Crystal record: W2VS4Se2 (P3m1)

The starting structure is a calculated one from the Alexandria database (agm004562573).

VASP relaxed the cell in rev-vdW-DF2, with PBE PAW potentials (S, V_sv, Se, W_sv), a 500 eV cutoff, Gaussian smearing of 0.1 eV. That geometry also served for SCAN+rVV10 (VASP) and r2SCAN+D3(BJ) (GPAW).

Computing times, on virtual CPUs of a shared Intel Xeon server
Method | k-points | One run
rev-vdW-DF2 (VASP) | 11×11×2 | not given
SCAN+rVV10 (VASP) | 11×11×2 | not given
r2SCAN+D3(BJ) (GPAW) | 11×11×2 | 5.7 min on 4 CPUs
HSE06+D3(BJ) (VASP) | 6×6×1 | not given
One run is the wall time to compute the 9-atom cell from scratch, at fixed geometry with those k-points, plus any analysis of its bands, orbitals and charges, which differs between methods.

A machine-learned potential finds that this structure, once disturbed, distorts and gains at least 10 meV per atom. Spin-orbit coupling is left out of the properties listed below, though the crystal holds W. The formation energy's elemental references include the S8 molecule. SCAN+rVV10 is the meta-GGA SCAN with nonlocal correlation for dispersion forces. SCAN+rVV10 typically makes a semiconductor's gap 0.8 eV too narrow. The spins were started parallel.

The crystal is trigonal (P3m1). Its primitive cell in JSON:
{"lattice_angstrom": [[3.2065, 0.0, 0.0], [-1.6033, 2.7769, 0.0], [0.0, 0.0, 19.3226]], "species": ["S", "S", "S", "S", "V", "Se", "Se", "W", "W"], "fractional": [[0.0, 0.0, 0.5917], [0.0, 0.0, 0.7536], [0.3333, 0.6667, 0.2724], [0.3333, 0.6667, 0.4344], [0.0, 0.0, 0.9987], [0.3333, 0.6667, 0.0831], [0.3333, 0.6667, 0.9145], [0.0, 0.0, 0.3534], [0.3333, 0.6667, 0.6727]]}

Band gap (eV): rev-vdW-DF2 gives 0.00, SCAN+rVV10 gives 0.20, r2SCAN+D3(BJ) gives 0.15
Formation energy (eV/atom): rev-vdW-DF2 gives −0.865
Spin moment per atom (μB): rev-vdW-DF2 gives 0.09, SCAN+rVV10 gives 0.11, r2SCAN+D3(BJ) gives 0.11
Volume per atom (Å³): rev-vdW-DF2 gives 19.12

It has no band gap in rev-vdW-DF2, and the states at the Fermi level are mainly V d.